Relaxed structures: Ga2Se2Te

In Ga2Se2Te, one Ga atom in 16 was replaced by Cr or Au. All runs used one cell of 40 atoms, in which the atoms and the lattice relaxed.

Cr substituting for Ga in Ga2Se2Te (I41md), 1 in 16, spin-polarized, relaxed in HSE06:
40
Lattice="7.3479 7.4414 0.0013 -7.3479 7.4414 0.0013 0 -7.4403 10.8288" pbc="T T T"
Ga 0 5.712 0.005
Ga 0 13.348 0.102
Te -3.665 3.747 1.115
Te 3.665 3.747 1.115
Se 0 9.406 2.251
Se 0 1.915 2.406
Se 0 5.546 2.427
Se 0 13.044 2.503
Ga -1.656 3.732 2.709
Ga 1.656 3.732 2.709
Ga -1.646 11.189 2.676
Ga 1.646 11.189 2.676
Te -3.667 7.414 3.857
Te 3.667 7.414 3.857
Se -5.479 3.69 5.104
Se -1.863 3.699 5.127
Se 1.863 3.699 5.127
Se 5.479 3.69 5.104
Ga -3.669 2.023 5.41
Ga 3.669 2.023 5.41
Ga -3.674 5.365 5.418
Ga 3.674 5.365 5.418
Te 0 7.487 6.542
Te 0 -0.019 6.568
Se -3.655 1.792 7.832
Se 3.655 1.792 7.832
Se -3.646 5.588 7.842
Se 3.646 5.588 7.842
Ga -2.032 -0.055 8.141
Ga 2.032 -0.055 8.141
Ga -5.334 -0.006 8.129
Ga 5.334 -0.006 8.129
Te 0 -3.724 9.222
Te 0 3.879 9.387
Se -1.795 -0.074 10.561
Se 1.795 -0.074 10.561
Se -5.519 0.07 10.555
Se 5.519 0.07 10.555
Cr 0 1.631 10.643
Ga 0 -5.721 10.818

Cr substituting for Ga in Ga2Se2Te (I41md), 1 in 16, spin-polarized, relaxed in PBEsol:
40
Lattice="7.2423 7.3253 -0.0257 -7.2423 7.3253 -0.0257 0 -7.3634 10.6195" pbc="T T T"
Ga 0 5.628 -0.002
Ga 0 13.11 0.026
Te -3.599 3.666 0.995
Te 3.599 3.666 0.995
Se 0 9.18 2.151
Se 0 1.836 2.392
Se 0 5.5 2.414
Se 0 12.847 2.426
Ga -1.633 3.668 2.642
Ga 1.633 3.668 2.642
Ga -1.627 10.984 2.552
Ga 1.627 10.984 2.552
Te -3.641 7.271 3.675
Te 3.641 7.271 3.675
Se -5.448 3.591 5.003
Se 5.448 3.591 5.003
Se -1.802 3.635 5.053
Se 1.802 3.635 5.053
Ga -3.61 1.969 5.287
Ga 3.61 1.969 5.287
Ga -3.645 5.261 5.28
Ga 3.645 5.261 5.28
Te 0 7.358 6.292
Te 0 -0.016 6.37
Se -3.621 1.794 7.702
Se 3.621 1.794 7.702
Se -3.617 5.445 7.695
Se 3.617 5.445 7.695
Ga -5.26 -0.04 7.943
Ga 5.26 -0.04 7.943
Ga -1.999 -0.041 7.982
Ga 1.999 -0.041 7.982
Te 0 -3.708 8.971
Te 0 3.748 9.063
Se -1.785 -0.064 10.399
Se 1.785 -0.064 10.399
Se -5.4 0.019 10.361
Se 5.4 0.019 10.361
Cr 0 1.568 10.385
Ga 0 -5.678 10.603

Cr substituting for Ga in Ga2Se2Te (I41md), 1 in 16, spin-polarized, relaxed in r2SCAN:
40
Lattice="7.3299 7.4145 -0.0074 -7.3299 7.4145 -0.0074 0 -7.426 10.7564" pbc="T T T"
Ga 0 5.699 0.004
Ga 0 13.284 0.065
Te -3.654 3.723 1.081
Te 3.654 3.723 1.081
Se 0 9.34 2.233
Se 0 1.895 2.399
Se 0 5.534 2.421
Se 0 12.99 2.465
Ga -1.641 11.134 2.639
Ga 1.641 11.134 2.639
Ga -1.65 3.715 2.686
Ga 1.65 3.715 2.686
Te -3.663 7.381 3.797
Te 3.663 7.381 3.797
Se -5.477 3.667 5.071
Se -1.851 3.684 5.099
Se 1.851 3.684 5.099
Se 5.477 3.667 5.071
Ga -3.659 2.012 5.369
Ga 3.659 2.012 5.369
Ga -3.67 5.34 5.371
Ga 3.67 5.34 5.371
Te 0 -0.017 6.504
Te 0 7.456 6.459
Se -3.651 1.794 7.785
Se 3.651 1.794 7.785
Se -3.643 5.555 7.788
Se 3.643 5.555 7.788
Ga -5.321 -0.014 8.065
Ga -2.027 -0.049 8.086
Ga 2.027 -0.049 8.086
Ga 5.321 -0.014 8.065
Te 0 -3.722 9.141
Te 0 3.84 9.265
Se -1.796 -0.071 10.503
Se 1.796 -0.071 10.503
Se -5.498 0.051 10.485
Se 5.498 0.051 10.485
Cr 0 1.614 10.564
Ga 0 -5.717 10.744

Cr substituting for Ga in Ga2Se2Te (I41md), 1 in 16, spin-polarized, relaxed in r2SCAN+rVV10:
40
Lattice="7.2664 7.3379 -0.0223 -7.2664 7.3379 -0.0223 0 -7.371 10.6166" pbc="T T T"
Ga 0 5.651 0.005
Ga 0 13.122 0.017
Te -3.617 3.676 1.011
Te 3.617 3.676 1.011
Se 0 9.191 2.201
Se 0 1.846 2.388
Se 0 5.492 2.411
Se 0 12.85 2.411
Ga -1.638 3.669 2.644
Ga 1.638 3.669 2.644
Ga -1.629 10.997 2.568
Ga 1.629 10.997 2.568
Te -3.642 7.293 3.683
Te 3.642 7.293 3.683
Se -5.452 3.611 5.007
Se -1.82 3.642 5.048
Se 1.82 3.642 5.048
Se 5.452 3.611 5.007
Ga -3.625 1.979 5.29
Ga 3.625 1.979 5.29
Ga -3.65 5.277 5.281
Ga 3.65 5.277 5.281
Te 0 7.376 6.297
Te 0 -0.017 6.388
Se -3.63 1.788 7.698
Se 3.63 1.788 7.698
Se -3.621 5.468 7.69
Se 3.621 5.468 7.69
Ga -5.28 -0.032 7.942
Ga 5.28 -0.032 7.942
Ga -2.012 -0.047 7.985
Ga 2.012 -0.047 7.985
Te 0 -3.699 8.983
Te 0 3.783 9.019
Se -1.799 -0.072 10.395
Se 1.799 -0.072 10.395
Se -5.435 0.021 10.353
Se 5.435 0.021 10.353
Cr 0 1.593 10.394
Ga 0 -5.683 10.601

Au substituting for Ga in Ga2Se2Te (I41md), 1 in 16, relaxed in HSE06:
40
Lattice="7.3004 7.4517 0.0308 -7.3004 7.4517 0.0308 0 -7.4062 10.9005" pbc="T T T"
Ga 0 5.624 0.027
Ga 0 1.685 0.05
Ga 0 13.313 0.127
Te -3.658 3.728 1.198
Te 3.658 3.728 1.198
Se 0 5.543 2.442
Se 0 1.896 2.465
Se 0 9.341 2.51
Se 0 13.004 2.515
Ga -1.647 3.725 2.771
Ga 1.647 3.725 2.771
Ga -1.593 11.105 2.806
Ga 1.593 11.105 2.806
Te -3.636 7.489 3.978
Te 3.636 7.489 3.978
Se -1.823 3.738 5.193
Se 1.823 3.738 5.193
Se -5.429 3.776 5.215
Se 5.429 3.776 5.215
Ga -3.654 2.09 5.501
Ga 3.654 2.09 5.501
Ga -3.619 5.42 5.508
Ga 3.619 5.42 5.508
Te 0 -0.123 6.526
Te 0 7.658 6.673
Se -3.576 1.837 7.922
Se 3.576 1.837 7.922
Se -3.581 5.641 7.944
Se 3.581 5.641 7.944
Ga -1.99 -0.05 8.143
Ga 1.99 -0.05 8.143
Ga -5.294 0.08 8.231
Ga 5.294 0.08 8.231
Te 0 4.043 9.245
Te 0 -3.753 9.315
Au 0 1.857 10.511
Se -1.675 -0.003 10.561
Se 1.675 -0.003 10.561
Se -5.469 0.088 10.663
Se 5.469 0.088 10.663

Au substituting for Ga in Ga2Se2Te (I41md), 1 in 16, relaxed in PBEsol:
40
Lattice="7.1767 7.3403 0.0238 -7.1767 7.3403 0.0238 0 -7.3048 10.6867" pbc="T T T"
Ga 0 1.667 0.038
Ga 0 13.089 0.069
Te -3.588 3.659 1.077
Te 3.588 3.659 1.077
Se 0 1.819 2.447
Se 0 5.502 2.419
Se 0 9.128 2.466
Se 0 12.825 2.461
Ga -1.617 3.669 2.703
Ga 1.617 3.669 2.703
Ga -1.575 10.926 2.722
Ga 1.575 10.926 2.722
Te -3.593 7.374 3.824
Te 3.593 7.374 3.824
Se -5.383 3.712 5.129
Se -1.752 3.682 5.116
Se 1.752 3.682 5.116
Se 5.383 3.712 5.129
Ga -3.588 2.052 5.391
Ga 3.588 2.052 5.391
Ga -3.561 5.34 5.397
Ga 3.561 5.34 5.397
Te 0 -0.143 6.345
Te 0 7.569 6.458
Se -3.507 1.853 7.801
Se 3.507 1.853 7.801
Se -3.515 5.509 7.819
Se 3.515 5.509 7.819
Ga -1.946 -0.048 8.014
Ga 1.946 -0.048 8.014
Ga -5.204 0.079 8.062
Ga 5.204 0.079 8.062
Te 0 3.947 8.96
Te 0 -3.706 9.052
Se -1.714 -0.013 10.414
Se 1.714 -0.013 10.414
Au 0 1.864 10.409
Se -5.333 0.081 10.483
Se 5.333 0.081 10.483
Ga 0 -1.746 10.69

Au substituting for Ga in Ga2Se2Te (I41md), 1 in 16, relaxed in r2SCAN:
40
Lattice="7.2782 7.4249 0.0258 -7.2782 7.4249 0.0258 0 -7.3866 10.8224" pbc="T T T"
Ga 0 1.684 0.041
Ga 0 5.63 0.018
Ga 0 13.255 0.095
Te -3.646 3.708 1.156
Te 3.646 3.708 1.156
Se 0 5.533 2.434
Se 0 1.876 2.452
Se 0 9.28 2.501
Se 0 12.953 2.482
Ga -1.638 3.711 2.743
Ga 1.638 3.711 2.743
Ga -1.587 11.054 2.772
Ga 1.587 11.054 2.772
Te -3.631 7.459 3.916
Te 3.631 7.459 3.916
Se -1.81 3.722 5.158
Se 1.81 3.722 5.158
Se -5.423 3.759 5.179
Se 5.423 3.759 5.179
Ga -3.641 2.078 5.458
Ga 3.641 2.078 5.458
Ga -3.609 5.398 5.461
Ga 3.609 5.398 5.461
Te 0 -0.116 6.485
Te 0 7.62 6.588
Se -3.566 1.84 7.873
Se 3.566 1.84 7.873
Se -3.569 5.608 7.888
Se 3.569 5.608 7.888
Ga -1.985 -0.049 8.113
Ga 1.985 -0.049 8.113
Ga -5.277 0.077 8.163
Ga 5.277 0.077 8.163
Te 0 4.013 9.127
Te 0 -3.737 9.227
Se -1.711 -0.019 10.52
Se 1.711 -0.019 10.52
Au 0 1.857 10.453
Se -5.446 0.083 10.588
Se 5.446 0.083 10.588

Au substituting for Ga in Ga2Se2Te (I41md), 1 in 16, relaxed in r2SCAN+rVV10:
40
Lattice="7.2072 7.3549 0.0163 -7.2072 7.3549 0.0163 0 -7.3303 10.671" pbc="T T T"
Ga 0 1.671 0.037
Ga 0 5.583 0.013
Ga 0 13.119 0.06
Te -3.607 3.667 1.081
Te 3.607 3.667 1.081
Se 0 1.832 2.439
Se 0 5.496 2.42
Se 0 12.832 2.44
Se 0 9.149 2.468
Ga -1.624 3.67 2.696
Ga 1.624 3.67 2.696
Ga -1.575 10.935 2.707
Ga 1.575 10.935 2.707
Te -3.599 7.381 3.802
Te 3.599 7.381 3.802
Se -5.393 3.714 5.114
Se -1.776 3.682 5.102
Se 1.776 3.682 5.102
Se 5.393 3.714 5.114
Ga -3.607 2.049 5.375
Ga 3.607 2.049 5.375
Ga -3.579 5.344 5.373
Ga 3.579 5.344 5.373
Te 0 -0.108 6.353
Te 0 7.535 6.433
Se -3.534 1.84 7.781
Se 3.534 1.84 7.781
Se -3.539 5.53 7.789
Se 3.539 5.53 7.789
Ga -1.961 -0.046 8.006
Ga 1.961 -0.046 8.006
Ga -5.227 0.067 8.04
Ga 5.227 0.067 8.04
Te 0 3.958 8.921
Te 0 -3.712 9.052
Au 0 1.85 10.317
Se -1.719 -0.026 10.402
Se 1.719 -0.026 10.402
Se -5.373 0.069 10.455
Se 5.373 0.069 10.455
